Computed properties of La2PdCuSb2O2 (P-4m2)

This crystal was derived from La2PdZnAs2O2 (P-4m2) by replacing As by Sb, then replacing Zn by Cu.

VASP relaxed the cell in r2SCAN, with PBE PAW potentials (O, Cu, Pd, Sb, La), a 520 eV cutoff, Gaussian smearing of 0.1 eV. That geometry also served for the hybrid HSE06 (VASP). A copy was also relaxed with PBEsol (VASP) and the machine-learned potential MACE-MPA-0.

Computing times, on virtual CPUs of a shared Intel Xeon server
Method | k-points | One run
r2SCAN (VASP) | 9×9×4 | not given
PBEsol (VASP) | 9×9×4 | not given
MS-PBEl (VASP) | 9×9×4 | not given
HSE06 (VASP) | 8×8×4 | not given
MACE-MPA-0 | n/a | under 1 s on 1 CPU
PBEsol+DMFT (w2dynamics) | 8×8×4 | 8.3 min on 8 CPUs
One run is the wall time to compute the 8-atom cell from scratch, at fixed geometry with those k-points, plus any analysis of its bands, orbitals and charges, which differs between methods. HSE06 (VASP) takes its exact exchange from every second k-point along each axis. DMFT's k-points and times are for primitive cells, which can have fewer atoms, and one run covers its bands and all the iterations of its loop.

HSE06 tends to make a metal's bands too wide and its moments too large, so a GGA is often nearer to measurement. The density of states is a broadened average over interpolated bands, and can be 20% or more from the value at the Fermi level itself.

The crystal is tetragonal (P-4m2). Its primitive cell in extended XYZ format, in Å:
8
Lattice="4.2697 0 0 0 4.2697 0 0 0 8.9696" pbc="T T T"
O 2.135 2.135 4.485
O 0 0 4.485
Cu 2.135 2.135 0
Sb 0 2.135 7.476
Sb 2.135 0 1.494
Pd 0 0 0
La 0 2.135 3.355
La 2.135 0 5.615

Property | r2SCAN | HSE06 | PBEsol | MACE-MPA-0
Formation energy (eV/atom) | −1.944 | n/a | −1.799 | −1.841
Volume per atom (Å³) | 20.44 | n/a | 19.61 | 20.58
Bulk modulus (GPa) | n/a | n/a | n/a | 74
Density of states at E_F (states/eV per atom) | 0.43 | 0.31 | 0.45 | n/a

It has no band gap in r2SCAN. It has none in HSE06 either. Dynamical mean-field theory (PBEsol+DMFT in w2dynamics; U = 5.2 eV and J = 0.7 eV on Pd d; a static U of 8 eV on O p and 2 eV on Sb p; no 4f states) describes the paramagnet at 600 K. Such results depend on U and J, and some true Mott insulators stay metals. The paramagnet is a Fermi liquid. It has a mass enhancement of 1.0 and no large unscreened d moment.

At 0 K, MACE-MPA-0 finds no imaginary vibration in a supercell of 32 atoms.